Relaxed structures: Al2B2P3Sb

In Al2B2P3Sb, every Al atom was replaced by Ga or In. Each began in the structure of Al2B2P3Sb, and the atoms and the lattice relaxed within its symmetry.

Al2B2P3Sb (R3m), relaxed in TM (VASP):
{"group": "R3m", "cell": {"a": 3.639, "c": 36.499}, "sites": [["Al", "3a", 0, 0, 0.0003], ["Al", "3a", 0, 0, 0.7565], ["B", "3a", 0, 0, 0.2383], ["B", "3a", 0, 0, 0.5021], ["P", "3a", 0, 0, 0.1854], ["P", "3a", 0, 0, 0.4482], ["P", "3a", 0, 0, 0.6922], ["Sb", "3a", 0, 0, 0.9271]]}

Al2B2P3Sb (R3m), relaxed in r2SCAN+SOC (our DFT code):
{"group": "R3m", "cell": {"a": 3.669, "c": 36.599}, "sites": [["Al", "3a", 0, 0, 0.0006], ["Al", "3a", 0, 0, 0.7565], ["B", "3a", 0, 0, 0.2386], ["B", "3a", 0, 0, 0.5018], ["P", "3a", 0, 0, 0.1855], ["P", "3a", 0, 0, 0.4478], ["P", "3a", 0, 0, 0.692], ["Sb", "3a", 0, 0, 0.9273]]}

Al2B2P3Sb (R3m), relaxed in HSE06 (our DFT code):
{"group": "R3m", "cell": {"a": 3.656, "c": 36.557}, "sites": [["Al", "3a", 0, 0, 0.0004], ["Al", "3a", 0, 0, 0.7565], ["B", "3a", 0, 0, 0.2386], ["B", "3a", 0, 0, 0.502], ["P", "3a", 0, 0, 0.1855], ["P", "3a", 0, 0, 0.448], ["P", "3a", 0, 0, 0.692], ["Sb", "3a", 0, 0, 0.9271]]}

Al2B2P3Sb (R3m), relaxed in r2SCAN0 (VASP):
{"group": "R3m", "cell": {"a": 3.644, "c": 36.45}, "sites": [["Al", "3a", 0, 0, 0.0005], ["Al", "3a", 0, 0, 0.7564], ["B", "3a", 0, 0, 0.2386], ["B", "3a", 0, 0, 0.5019], ["P", "3a", 0, 0, 0.1855], ["P", "3a", 0, 0, 0.4478], ["P", "3a", 0, 0, 0.692], ["Sb", "3a", 0, 0, 0.9272]]}

Al2B2P3Sb (R3m), relaxed in LDA (CP2K):
{"group": "R3m", "cell": {"a": 3.625, "c": 36.233}, "sites": [["Al", "3a", 0, 0, 0.0003], ["Al", "3a", 0, 0, 0.7564], ["B", "3a", 0, 0, 0.2387], ["B", "3a", 0, 0, 0.502], ["P", "3a", 0, 0, 0.1855], ["P", "3a", 0, 0, 0.448], ["P", "3a", 0, 0, 0.6919], ["Sb", "3a", 0, 0, 0.9272]]}

Ga2B2P3Sb (R3m), relaxed in r2SCAN0 (VASP):
{"group": "R3m", "cell": {"a": 3.643, "c": 36.094}, "sites": [["B", "3a", 0, 0, 0.2391], ["B", "3a", 0, 0, 0.5016], ["Ga", "3a", 0, 0, 0.0005], ["Ga", "3a", 0, 0, 0.7563], ["P", "3a", 0, 0, 0.1854], ["P", "3a", 0, 0, 0.4474], ["P", "3a", 0, 0, 0.6917], ["Sb", "3a", 0, 0, 0.9278]]}

In2B2P3Sb (R3m), relaxed in TM (VASP):
{"group": "R3m", "cell": {"a": 3.771, "c": 38.359}, "sites": [["B", "3a", 0, 0, 0.496], ["B", "3a", 0, 0, 0.7631], ["In", "3a", 0, 0, 0.004], ["In", "3a", 0, 0, 0.2426], ["P", "3a", 0, 0, 0.3074], ["P", "3a", 0, 0, 0.5465], ["P", "3a", 0, 0, 0.8136], ["Sb", "3a", 0, 0, 0.0769]]}

In2B2P3Sb (R3m), relaxed in r2SCAN+SOC (our DFT code):
{"group": "R3m", "cell": {"a": 3.817, "c": 38.353}, "sites": [["B", "3a", 0, 0, 0.4967], ["B", "3a", 0, 0, 0.7629], ["In", "3a", 0, 0, 0.003], ["In", "3a", 0, 0, 0.2424], ["P", "3a", 0, 0, 0.3076], ["P", "3a", 0, 0, 0.5473], ["P", "3a", 0, 0, 0.8136], ["Sb", "3a", 0, 0, 0.0765]]}

In2B2P3Sb (R3m), relaxed in HSE06 (our DFT code):
{"group": "R3m", "cell": {"a": 3.802, "c": 38.294}, "sites": [["B", "3a", 0, 0, 0.2372], ["B", "3a", 0, 0, 0.5035], ["In", "3a", 0, 0, 0.7576], ["In", "3a", 0, 0, 0.9968], ["P", "3a", 0, 0, 0.1863], ["P", "3a", 0, 0, 0.4528], ["P", "3a", 0, 0, 0.6923], ["Sb", "3a", 0, 0, 0.9234]]}

In2B2P3Sb (R3m), relaxed in LDA (CP2K):
{"group": "R3m", "cell": {"a": 3.766, "c": 37.967}, "sites": [["B", "3a", 0, 0, 0.2372], ["B", "3a", 0, 0, 0.5037], ["In", "3a", 0, 0, 0.7575], ["In", "3a", 0, 0, 0.9966], ["P", "3a", 0, 0, 0.1863], ["P", "3a", 0, 0, 0.453], ["P", "3a", 0, 0, 0.6923], ["Sb", "3a", 0, 0, 0.9234]]}

Ga2B2P3Sb (R3m), held on the lattice of Al2B2P3Sb, relaxed in HSE06 (our DFT code):
{"group": "R3m", "cell": {"a": 3.656, "c": 36.555}, "sites": [["B", "3a", 0, 0, 0.2389], ["B", "3a", 0, 0, 0.5017], ["Ga", "3a", 0, 0, 0.0003], ["Ga", "3a", 0, 0, 0.7564], ["P", "3a", 0, 0, 0.1855], ["P", "3a", 0, 0, 0.4479], ["P", "3a", 0, 0, 0.6919], ["Sb", "3a", 0, 0, 0.9274]]}

Ga2B2P3Sb (R3m), held on the lattice of Al2B2P3Sb, relaxed in LDA (CP2K):
{"group": "R3m", "cell": {"a": 3.625, "c": 36.234}, "sites": [["B", "3a", 0, 0, 0.4983], ["B", "3a", 0, 0, 0.761], ["Ga", "3a", 0, 0, 0.2437], ["Ga", "3a", 0, 0, 0.9997], ["P", "3a", 0, 0, 0.3081], ["P", "3a", 0, 0, 0.5523], ["P", "3a", 0, 0, 0.8146], ["Sb", "3a", 0, 0, 0.0724]]}
